Relaxed structures: LaZrNO2

Hydrostatic pressure was applied to LaZrNO2. The atoms and the lattice relaxed at each pressure.

LaZrNO2 (Pmma), at 2.5 GPa, relaxed in r2SCAN (VASP):
{"group": "Pmma", "cell": {"a": 5.965, "b": 3.971, "c": 6.01}, "sites": [["La", "2e", 0.25, 0, 0.7798], ["N", "2d", 0, 0.5, 0.5], ["O", "2b", 0, 0.5, 0], ["O", "2e", 0.25, 0, 0.1812], ["Zr", "2f", 0.25, 0.5, 0.2652]]}

LaZrNO2 (Pmma), at 2.5 GPa, relaxed in PBEsol (VASP):
{"group": "Pmma", "cell": {"a": 5.932, "b": 3.938, "c": 5.981}, "sites": [["La", "2e", 0.25, 0, 0.7782], ["N", "2d", 0, 0.5, 0.5], ["O", "2b", 0, 0.5, 0], ["O", "2e", 0.25, 0, 0.1779], ["Zr", "2f", 0.25, 0.5, 0.264]]}

LaZrNO2 (Pmma), at 5 GPa, relaxed in r2SCAN (VASP):
{"group": "Pmma", "cell": {"a": 5.938, "b": 3.953, "c": 5.982}, "sites": [["La", "2e", 0.25, 0, 0.7774], ["N", "2d", 0, 0.5, 0.5], ["O", "2b", 0, 0.5, 0], ["O", "2e", 0.25, 0, 0.1805], ["Zr", "2f", 0.25, 0.5, 0.2642]]}

LaZrNO2 (Pmma), at 5 GPa, relaxed in PBEsol (VASP):
{"group": "Pmma", "cell": {"a": 5.905, "b": 3.92, "c": 5.954}, "sites": [["La", "2e", 0.25, 0, 0.7759], ["N", "2d", 0, 0.5, 0.5], ["O", "2b", 0, 0.5, 0], ["O", "2e", 0.25, 0, 0.177], ["Zr", "2f", 0.25, 0.5, 0.263]]}

LaZrNO2 (Pmma), at 10 GPa, relaxed in r2SCAN (VASP):
{"group": "Pmma", "cell": {"a": 5.888, "b": 3.92, "c": 5.934}, "sites": [["La", "2e", 0.25, 0, 0.7735], ["N", "2d", 0, 0.5, 0.5], ["O", "2b", 0, 0.5, 0], ["O", "2e", 0.25, 0, 0.1791], ["Zr", "2f", 0.25, 0.5, 0.2626]]}

LaZrNO2 (Pmma), at 10 GPa, relaxed in PBEsol (VASP):
{"group": "Pmma", "cell": {"a": 5.856, "b": 3.885, "c": 5.907}, "sites": [["La", "2e", 0.25, 0, 0.7721], ["N", "2d", 0, 0.5, 0.5], ["O", "2b", 0, 0.5, 0], ["O", "2e", 0.25, 0, 0.1754], ["Zr", "2f", 0.25, 0.5, 0.2615]]}
